Relaxed structures: Pb3Se2Te

In Pb3Se2Te, every Pb atom was replaced by Cd or Sn. Each began in the structure of Pb3Se2Te, and the atoms and the lattice relaxed within its symmetry.

Pb3Se2Te (Immm), relaxed in revTPSS (VASP):
{"group": "Immm", "cell": {"a": 4.422, "b": 6.281, "c": 13.273}, "sites": [["Pb", "2a", 0, 0, 0], ["Pb", "4i", 0, 0, 0.3228], ["Se", "4j", 0, 0.5, 0.3367], ["Te", "2d", 0, 0.5, 0]]}

Pb3Se2Te (Immm), relaxed in WC (SIESTA):
{"group": "Immm", "cell": {"a": 4.419, "b": 6.277, "c": 13.271}, "sites": [["Pb", "2a", 0, 0, 0], ["Pb", "4i", 0, 0, 0.3235], ["Se", "4j", 0, 0.5, 0.3366], ["Te", "2d", 0, 0.5, 0]]}

Cd3Se2Te (Immm), unstable to distortion according to a learned potential, relaxed in PBE (GPAW):
{"group": "Immm", "cell": {"a": 4.099, "b": 5.895, "c": 12.5}, "sites": [["Cd", "2a", 0, 0, 0], ["Cd", "4i", 0, 0, 0.3199], ["Se", "4j", 0, 0.5, 0.334], ["Te", "2d", 0, 0.5, 0]]}

Cd3Se2Te (Immm), unstable to distortion according to a learned potential, relaxed in revTPSS (VASP):
{"group": "Immm", "cell": {"a": 4.07, "b": 5.833, "c": 12.373}, "sites": [["Cd", "2a", 0, 0, 0], ["Cd", "4i", 0, 0, 0.32], ["Se", "4j", 0, 0.5, 0.3346], ["Te", "2d", 0, 0.5, 0]]}

Cd3Se2Te (Immm), unstable to distortion according to a learned potential, relaxed in WC (SIESTA):
{"group": "Immm", "cell": {"a": 4.055, "b": 5.813, "c": 12.355}, "sites": [["Cd", "2a", 0, 0, 0], ["Cd", "4i", 0, 0, 0.32], ["Se", "4j", 0, 0.5, 0.3349], ["Te", "2d", 0, 0.5, 0]]}

Sn3Se2Te (Immm), relaxed in WC (SIESTA):
{"group": "Immm", "cell": {"a": 4.326, "b": 6.141, "c": 12.97}, "sites": [["Se", "4j", 0, 0.5, 0.3371], ["Sn", "2a", 0, 0, 0], ["Sn", "4i", 0, 0, 0.3238], ["Te", "2d", 0, 0.5, 0]]}

Sn3Se2Te (Immm), held on the lattice of Pb3Se2Te, relaxed in PBE (GPAW):
{"group": "Immm", "cell": {"a": 4.466, "b": 6.345, "c": 13.411}, "sites": [["Se", "4j", 0, 0.5, 0.3357], ["Sn", "2a", 0, 0, 0], ["Sn", "4i", 0, 0, 0.3235], ["Te", "2d", 0, 0.5, 0]]}

Sn3Se2Te (Immm), held on the lattice of Pb3Se2Te, relaxed in WC (SIESTA):
{"group": "Immm", "cell": {"a": 4.42, "b": 6.275, "c": 13.267}, "sites": [["Se", "4j", 0, 0.5, 0.3364], ["Sn", "2a", 0, 0, 0], ["Sn", "4i", 0, 0, 0.3237], ["Te", "2d", 0, 0.5, 0]]}
